Relaxed structures: MgSnO3

Films of MgSnO3 with (0001) faces were cut to different thicknesses. Each has the bulk's composition, and bare surfaces. The in-plane lattice was held at the bulk's, and all atoms relaxed.

MgSnO3 (R-3), relaxed in LDA (VASP):
{"group": "R-3", "cell": {"a": 5.234, "c": 13.935}, "sites": [["Mg", "6c", 0, 0, 0.3562], ["O", "18f", 0.0035, 0.7025, 0.7504], ["Sn", "6c", 0, 0, 0.1465]]}

The (0001) surface of MgSnO3 (R-3), 4.6 Å film, relaxed in LDA (VASP):
10
Lattice="5.2336 0 0 -2.6168 4.5324 0 0 0 17.0073" pbc="T T F"
Mg 0 3.022 6.939
O 1.695 0.085 7.358
O 4.312 1.426 7.358
O 1.843 3.022 7.358
Sn 0 0 8.504
Sn 2.617 1.511 8.504
O 3.538 0.085 9.649
O 0.921 1.426 9.649
O 3.391 3.022 9.649
Mg 0 3.022 10.068

The (0001) surface of MgSnO3 (R-3), 9.3 Å film, relaxed in LDA (VASP):
20
Lattice="5.2336 0 0 -2.6168 4.5324 0 0 0 21.6522" pbc="T T F"
Mg 0 3.022 7.052
O 1.755 0.141 7.328
O 4.234 1.45 7.328
O 1.861 2.942 7.328
Sn 0 0 8.273
Sn 2.617 1.511 8.63
O 3.628 0.019 9.631
O 0.819 1.381 9.631
O 3.404 3.132 9.631
Mg 0 3.022 10.521
Mg 0 0 11.131
O -0.819 1.64 12.021
O 1.606 3.003 12.021
O -0.787 4.422 12.021
Sn 2.617 1.511 13.023
Sn 0 3.022 13.379
O 3.373 0.079 14.324
O 0.999 1.572 14.324
O 3.478 2.881 14.324
Mg 0 0 14.6

The (0001) surface of MgSnO3 (R-3), 13.9 Å film, relaxed in LDA (VASP):
30
Lattice="5.2336 0 0 -2.6168 4.5324 0 0 0 26.297" pbc="T T F"
Mg 0 3.022 7.047
O 1.751 0.137 7.33
O 4.239 1.448 7.33
O 1.86 2.947 7.33
Sn 0 0 8.288
Sn 2.617 1.511 8.62
O 3.626 0.029 9.639
O 0.829 1.378 9.639
O 3.396 3.126 9.639
Mg 0 3.022 10.529
Mg 0 0 11.156
O -0.787 1.671 12
O 1.563 3.016 12
O -0.776 4.378 12
Sn 2.617 1.511 12.848
Sn 0 3.022 13.449
O 3.393 0.154 14.297
O 1.054 1.517 14.297
O 3.403 2.861 14.297
Mg 0 0 15.141
Mg 2.617 1.511 15.768
O -0.779 1.407 16.658
O 1.788 3.155 16.658
O -1.009 4.504 16.658
Sn 0 3.022 17.677
Sn 0 0 18.009
O 0.757 1.585 18.967
O -1.622 3.084 18.967
O 0.866 4.395 18.967
Mg 2.617 1.511 19.25

The (0001) surface of MgSnO3 (R-3), 18.6 Å film, relaxed in LDA (VASP):
40
Lattice="5.2336 0 0 -2.6168 4.5324 0 0 0 30.9418" pbc="T T F"
Mg 0 3.022 7.043
O 1.751 0.137 7.326
O 4.239 1.448 7.326
O 1.86 2.947 7.326
Sn 0 0 8.283
Sn 2.617 1.511 8.618
O 3.626 0.028 9.635
O 0.828 1.378 9.635
O 3.396 3.126 9.635
Mg 0 3.022 10.523
Mg 0 0 11.153
O -0.79 1.67 11.997
O 1.565 3.014 11.997
O -0.776 4.381 11.997
Sn 2.617 1.511 12.857
Sn 0 3.022 13.437
O 3.386 0.149 14.302
O 1.053 1.525 14.302
O 3.411 2.858 14.302
Mg 0 0 15.155
Mg 2.617 1.511 15.787
O -0.769 1.362 16.639
O 1.822 3.185 16.639
O -1.053 4.518 16.639
Sn 0 3.022 17.505
Sn 0 0 18.085
O 0.776 1.662 18.945
O -1.565 3.03 18.945
O 0.79 4.373 18.945
Mg 2.617 1.511 19.789
Mg 0 3.022 20.418
O 1.789 0.133 21.307
O 4.224 1.483 21.307
O 1.837 2.917 21.307
Sn 0 0 22.324
Sn 2.617 1.511 22.659
O 3.612 0.063 23.616
O 0.865 1.373 23.616
O 3.374 3.096 23.616
Mg 0 3.022 23.899
